Relaxed structures: Ge3Si5

A uniaxial stress strained Ge3Si5 along [010]. Positive strain is tensile. Indices refer to the conventional cell of the ordered crystal (Amm2). On the cubic axes of the simpler crystal in which Si and Ge aren't told apart, [010] is of the type <110>. The atoms and the rest of the lattice relaxed, so that the only stress is the imposed one.

Ge3Si5 (Amm2), relaxed in LDA (VASP):
{"group": "Amm2", "cell": {"a": 3.88, "b": 7.753, "c": 10.946}, "sites": [["Ge", "2a", 0, 0, 0.25], ["Ge", "4e", 0.5, 0.25, 0], ["Si", "2a", 0, 0, 0.75], ["Si", "2b", 0.5, 0, 0.3751], ["Si", "2b", 0.5, 0, 0.8725], ["Si", "4d", 0, 0.2476, 0.6261]]}

Ge3Si5 (Amm2), relaxed in r2SCAN (GPAW):
{"group": "Amm2", "cell": {"a": 3.914, "b": 7.821, "c": 11.048}, "sites": [["Ge", "2a", 0, 0, 0.25], ["Ge", "4e", 0.5, 0.25, 0.5], ["Si", "2a", 0, 0, 0.75], ["Si", "2b", 0.5, 0, 0.3751], ["Si", "2b", 0.5, 0, 0.8723], ["Si", "4d", 0, 0.2472, 0.6263]]}

Ge3Si5 (Amm2), -0.8% uniaxial strain along [010], relaxed in LDA (VASP):
{"group": "Amm2", "cell": {"a": 3.882, "b": 7.69, "c": 10.979}, "sites": [["Ge", "2a", 0, 0, 0.2504], ["Ge", "4e", 0.5, 0.2499, 0.0003], ["Si", "2a", 0, 0, 0.7502], ["Si", "2b", 0.5, 0, 0.3749], ["Si", "2b", 0.5, 0, 0.8722], ["Si", "4d", 0, 0.2476, 0.6258]]}

Ge3Si5 (Amm2), -0.8% uniaxial strain along [010], relaxed in PBEsol (GPAW):
{"group": "Amm2", "cell": {"a": 3.914, "b": 7.755, "c": 11.071}, "sites": [["Ge", "2a", 0, 0, 0.2504], ["Ge", "4e", 0.5, 0.2498, 0.0003], ["Si", "2a", 0, 0, 0.7502], ["Si", "2b", 0.5, 0, 0.3749], ["Si", "2b", 0.5, 0, 0.8717], ["Si", "4d", 0, 0.247, 0.6261]]}

Ge3Si5 (Amm2), -0.8% uniaxial strain along [010], relaxed in r2SCAN (GPAW):
{"group": "Amm2", "cell": {"a": 3.915, "b": 7.759, "c": 11.079}, "sites": [["Ge", "2a", 0, 0, 0.2504], ["Ge", "4e", 0.5, 0.2499, 0.0003], ["Si", "2a", 0, 0, 0.7502], ["Si", "2b", 0.5, 0, 0.3749], ["Si", "2b", 0.5, 0, 0.872], ["Si", "4d", 0, 0.2473, 0.626]]}

Ge3Si5 (Amm2), -1.6% uniaxial strain along [010], relaxed in LDA (VASP):
{"group": "Amm2", "cell": {"a": 3.883, "b": 7.628, "c": 11.011}, "sites": [["Ge", "2a", 0, 0, 0.2508], ["Ge", "4e", 0.5, 0.2498, 0.0006], ["Si", "2a", 0, 0, 0.7504], ["Si", "2b", 0.5, 0, 0.3747], ["Si", "2b", 0.5, 0, 0.8719], ["Si", "4d", 0, 0.2477, 0.6255]]}

Ge3Si5 (Amm2), -1.6% uniaxial strain along [010], relaxed in PBEsol (GPAW):
{"group": "Amm2", "cell": {"a": 3.916, "b": 7.692, "c": 11.103}, "sites": [["Ge", "2a", 0, 0, 0.2507], ["Ge", "4e", 0.5, 0.2497, 0.0006], ["Si", "2a", 0, 0, 0.7504], ["Si", "2b", 0.5, 0, 0.3747], ["Si", "2b", 0.5, 0, 0.8713], ["Si", "4d", 0, 0.2471, 0.6258]]}

Ge3Si5 (Amm2), -1.6% uniaxial strain along [010], relaxed in r2SCAN (GPAW):
{"group": "Amm2", "cell": {"a": 3.917, "b": 7.696, "c": 11.109}, "sites": [["Ge", "2a", 0, 0, 0.2507], ["Ge", "4e", 0.5, 0.2498, 0.0006], ["Si", "2a", 0, 0, 0.7503], ["Si", "2b", 0.5, 0, 0.3747], ["Si", "2b", 0.5, 0, 0.8716], ["Si", "4d", 0, 0.2473, 0.6257]]}

Ge3Si5 (Amm2), -2.4% uniaxial strain along [010], relaxed in LDA (VASP):
{"group": "Amm2", "cell": {"a": 3.885, "b": 7.566, "c": 11.042}, "sites": [["Ge", "2a", 0, 0, 0.2512], ["Ge", "4e", 0.5, 0.2496, 0.0009], ["Si", "2a", 0, 0, 0.7506], ["Si", "2b", 0.5, 0, 0.3745], ["Si", "2b", 0.5, 0, 0.8715], ["Si", "4d", 0, 0.2477, 0.6252]]}

Ge3Si5 (Amm2), -2.4% uniaxial strain along [010], relaxed in PBEsol (GPAW):
{"group": "Amm2", "cell": {"a": 3.918, "b": 7.63, "c": 11.135}, "sites": [["Ge", "2a", 0, 0, 0.2511], ["Ge", "4e", 0.5, 0.2496, 0.0009], ["Si", "2a", 0, 0, 0.7506], ["Si", "2b", 0.5, 0, 0.3745], ["Si", "2b", 0.5, 0, 0.871], ["Si", "4d", 0, 0.2471, 0.6255]]}

Ge3Si5 (Amm2), -2.4% uniaxial strain along [010], relaxed in r2SCAN (GPAW):
{"group": "Amm2", "cell": {"a": 3.918, "b": 7.634, "c": 11.138}, "sites": [["Ge", "2a", 0, 0, 0.2511], ["Ge", "4e", 0.5, 0.2497, 0.0009], ["Si", "2a", 0, 0, 0.7505], ["Si", "2b", 0.5, 0, 0.3745], ["Si", "2b", 0.5, 0, 0.8713], ["Si", "4d", 0, 0.2474, 0.6255]]}

Ge3Si5 (Amm2), -2.4% uniaxial strain along [010], other dimensions held, relaxed in LDA (VASP):
{"group": "Amm2", "cell": {"a": 3.88, "b": 7.566, "c": 10.945}, "sites": [["Ge", "2a", 0, 0, 0.2511], ["Ge", "4e", 0.5, 0.2497, 0.0009], ["Si", "2a", 0, 0, 0.7506], ["Si", "2b", 0.5, 0, 0.3745], ["Si", "2b", 0.5, 0, 0.8715], ["Si", "4d", 0, 0.2477, 0.6252]]}

Ge3Si5 (Amm2), -2.4% uniaxial strain along [010], other dimensions held, relaxed in PBEsol (GPAW):
{"group": "Amm2", "cell": {"a": 3.913, "b": 7.63, "c": 11.038}, "sites": [["Ge", "2a", 0, 0, 0.2511], ["Ge", "4e", 0.5, 0.2496, 0.0009], ["Si", "2a", 0, 0, 0.7506], ["Si", "2b", 0.5, 0, 0.3744], ["Si", "2b", 0.5, 0, 0.871], ["Si", "4d", 0, 0.2471, 0.6255]]}

Ge3Si5 (Amm2), -2.4% uniaxial strain along [010], other dimensions held, relaxed in r2SCAN (GPAW):
{"group": "Amm2", "cell": {"a": 3.914, "b": 7.634, "c": 11.048}, "sites": [["Ge", "2a", 0, 0, 0.251], ["Ge", "4e", 0.5, 0.2497, 0.0009], ["Si", "2a", 0, 0, 0.7506], ["Si", "2b", 0.5, 0, 0.3745], ["Si", "2b", 0.5, 0, 0.8713], ["Si", "4d", 0, 0.2473, 0.6255]]}
